Trigonal RbNaPH from first principles

This crystal was derived from KNaPH (P3m1) by replacing K by Rb.

How was it computed?
Structure relaxed by r2SCAN in the program VASP. Relaxed separately: the hybrid HSE06 (VASP).

Computing times, on virtual CPUs of a shared Intel Xeon server
Method | k-points | One run
r2SCAN (VASP) | 6×6×6 | not given
TPSS (Quantum ESPRESSO) | 6×6×6 | 3.6 min on 1 CPU
rMGGAC (VASP) | 6×6×6 | not given
DD-r2SCANH (VASP) | 4×4×4 | not given
HSE06 (VASP) | 4×4×4 | not given
RPA@r2SCAN (VASP) | n/a | not given
One run is the wall time to compute the 4-atom cell from scratch, at fixed geometry with those k-points, plus any analysis of its bands, orbitals and charges, which differs between methods. One run of DD-r2SCANH (VASP) leaves out the run for its permittivity. Semilocal runs correct the energies, forces and stresses of HSE06 (VASP) for a coarse k-mesh, and a single run's time leaves them out. The RPA's time for a cell covers about twenty starts of its program, on the primitive cell and several k-meshes, which count as one run.

The formation energy's elemental references include orthorhombic P. A mobility here is the drift mobility that phonons alone allow, with no impurities, defects or alloy disorder; a Hall mobility can be 0.6 to 2 times that. It is from the Boltzmann equation at the r2SCAN geometry, with bands fitted to a separate HSE06 run and spin–orbit coupling added. The phonons and couplings are PBEsol's, as the program for them takes no meta-GGA. The phonons are adjusted to match the speeds of sound and zone-centre vibrations of r2SCAN (VASP), and PBEsol's permittivity is lowered by a rule tuned to measured ones. In tests with r2SCAN the mobility was 0.7 to 1.2 times the highest measured one for the purest crystals (Si, Ge, GaAs and InP). Across 33 crystals this ratio was typically 1.3, as it was with PBEsol, and between 0.8 and 5 in four cases out of five. A change of under about 10% can be numerical. The HSE06 k-mesh is coarse, which can put its gap about 0.05 eV off.

Where are the atoms?
data_RbNaPH
_symmetry_space_group_name_H-M 'P3m1'
_symmetry_Int_Tables_number 156
_cell_length_a 5.034
_cell_length_b 5.034
_cell_length_c 4.541
_cell_angle_alpha 90
_cell_angle_beta 90
_cell_angle_gamma 120
loop_
_atom_site_label
_atom_site_fract_x
_atom_site_fract_y
_atom_site_fract_z
H1 0 0 0.1864
Na1 0.6667 0.3333 0.5066
P1 0 0 0.5029
Rb1 0.3333 0.6667 0.9979

What does the calculation predict?
Property | Method and value
Band gap (eV) | r2SCAN gives 1.49, HSE06 gives 1.81
Formation energy (eV/atom) | r2SCAN gives −0.429, HSE06 gives −0.356
Volume per atom (Å³) | r2SCAN gives 24.91, HSE06 gives 25.15
Electron mobility at 300 K (mean over directions), in cm²/(V s) | r2SCAN gives 70.3

In r2SCAN the gap is indirect; the valence edge is mainly P p; the conduction edge is mainly P s and Na s. The hybrid DD-r2SCANH in the program VASP disagrees on the band gap, giving 2.49 eV. LDA in the program GPAW disagrees on the volume per atom, giving 22.50 Å³.

What is known of its stability?
At 0 K, r2SCAN finds no imaginary vibration at the zone centre. The RPA's numerical error is about 5 meV per atom in a crystal with a clear gap and 15 in one without, or at times three times that, so it doesn't resolve smaller differences. In RPA@r2SCAN (VASP), at the r2SCAN geometry, this crystal's formation energy from the elements is −0.427 eV/atom.